Hexagonal Mn4HgGaC2 from first principles

Mn4HgGaC2 was built from Mn4ZnGaC2 (P-6m2) by replacing Zn by Hg.

How was it computed?
r2SCAN: meta-GGA DFT (VASP), gave the structure
PBEsol: plane-wave DFT (VASP), relaxed for itself
PBEsol+SOC: plane-wave DFT (VASP), at the r2SCAN geometry

Computing times, on virtual CPUs of a shared Intel Xeon server
Method | k-points | One run
r2SCAN (VASP) | 16×16×3 | not given
PBEsol (VASP) | 16×16×3 | not given
PBEsol+SOC (VASP) | 16×16×3 | not given
SCAN (VASP) | 16×16×3 | not given
PBEsol+DMFT (w2dynamics) | 20×20×4 | 14 min on 8 CPUs
One run is the wall time to compute the 8-atom cell from scratch, at fixed geometry with those k-points, plus any analysis of its bands, orbitals and charges, which differs between methods. DMFT's k-points and times are for primitive cells, which can have fewer atoms, and one run covers its bands and all the iterations of its loop.

r2SCAN tends to overstate a metal's moments. The formation energy's elemental references include diamond-cubic C and antiferromagnetic fcc Mn. The density of states is a broadened average over interpolated bands, and can be 20% or more from the value at the Fermi level itself. The spins were started parallel, and another order may lie lower.

Where are the atoms?
The crystal is hexagonal (P-6m2). Its primitive cell in JSON:
{"lattice_angstrom": [[2.9505, 0.0, 0.0], [-1.4752, 2.5552, 0.0], [0.0, 0.0, 12.9135]], "species": ["C", "C", "Mn", "Mn", "Mn", "Mn", "Hg", "Ga"], "fractional": [[0.6667, 0.3333, 0.2598], [0.6667, 0.3333, 0.7402], [0.0, 0.0, 0.3422], [0.0, 0.0, 0.6578], [0.3333, 0.6667, 0.1803], [0.3333, 0.6667, 0.8197], [0.0, 0.0, 0.0], [0.3333, 0.6667, 0.5]]}

What does the calculation predict?
Property | Method and value
Formation energy (eV/atom) | r2SCAN gives −0.108, PBEsol gives −0.115
Spin moment per atom (μB) | r2SCAN gives 1.28, PBEsol gives 0.97, PBEsol+SOC gives 1.05
Volume per atom (Å³) | r2SCAN gives 12.17, PBEsol gives 11.47
Density of states at E_F (states/eV per atom) | r2SCAN gives 0.35, PBEsol gives 0.53, PBEsol+SOC gives 0.57

It has no band gap in r2SCAN, and the states at the Fermi level are mainly Mn d. Dynamical mean-field theory (PBEsol+DMFT in w2dynamics; U = 6 eV and J = 0.76 eV on Mn d) describes the paramagnet at 600 K. Such results depend on U and J. The paramagnet is a bad metal, in which d electrons of Mn scatter too strongly to form quasiparticles, so it has no mass enhancement. It has unscreened d moments of up to 2.1 μB.

What is known of its stability?
At 0 K, the machine-learned potential MACE-MPA-0 finds no imaginary vibration in a supercell of 32 atoms.